Magnetic moments of Fe20Pd3As6 (Fm-3m)

The starting structure is that of Mg3Ni20P6 (Fm-3m), with Ni replaced by Fe, Mg replaced by Pd, and P replaced by As.

Method
VASP relaxed the atoms and the lattice in PBE, with PBE PAW potentials (Fe_pv, As, Pd), a 520 eV cutoff, Gaussian smearing of 0.1 eV and 4×4×4 k-points along the computed cell's own vectors. The spins are collinear and spin–orbit coupling is left out, so no moment has an orbital part. An atom's moment is the part within a sphere round it, so the atoms' moments needn't add up to the cell's. In a test, such moments on V to Ni lay typically 0.2 to 0.4 μB from measured ordered moments.

Computing times, on virtual CPUs of a shared server
Method | k-points | Work | Runs | Total CPU time
PBE (VASP) | 4×4×4 | 1 cell of 29 atoms, relaxed | 2 | 86 min
A total includes any relaxation, mostly from another method's geometry, and further runs for band edges, spin states, other properties or references, whose cells and meshes can differ.

A machine-learned potential finds that the relaxed structure, once disturbed, distorts and gains about 16 meV per atom or more. The PBE formation energy is against the pure elements, each relaxed by the same method, and has no fitted corrections. In a test on known compounds, such values lay typically 0.05 eV per atom from measured enthalpies, and over 0.18 in one case of ten.

Structure
The crystal is cubic, Fm-3m (No. 225), with a = 11.570 Å. These and the sites are of the conventional cell, and the computed one has 29 atoms.

Element | Site | Position | Spin moment in PBE (μB)
Fe | 32f | 0.1276, 0.1276, 0.3724 | 2.03
Fe | 48h | 0, 0.1774, 0.1774 | 2.50
As | 24e | 0, 0, 0.2811 | −0.10
Pd | 4a | 0, 0, 0 | 0.05
Pd | 8c | 1/4, 1/4, 1/4 | 0.39

Results
Property | Method and value
Net spin moment of the 29-atom cell | PBE gives 45.73 μB
Formation energy | PBE gives 0.081 eV/atom
Volume | PBE gives 13.35 Å³ per atom

In PBE the state given has parallel spins, and no gap or one of under 0.1 eV. Its spins started with sizes of 3 μB on Fe. The crystal was relaxed from a start with parallel spins. No other order was tried, so the true one is left open. The relaxation kept the symmetry of the atoms and their starting spins. Any distortions of under 0.02 Å were then averaged out.

As the formation energy is positive, the crystal is unstable against its elements in this method.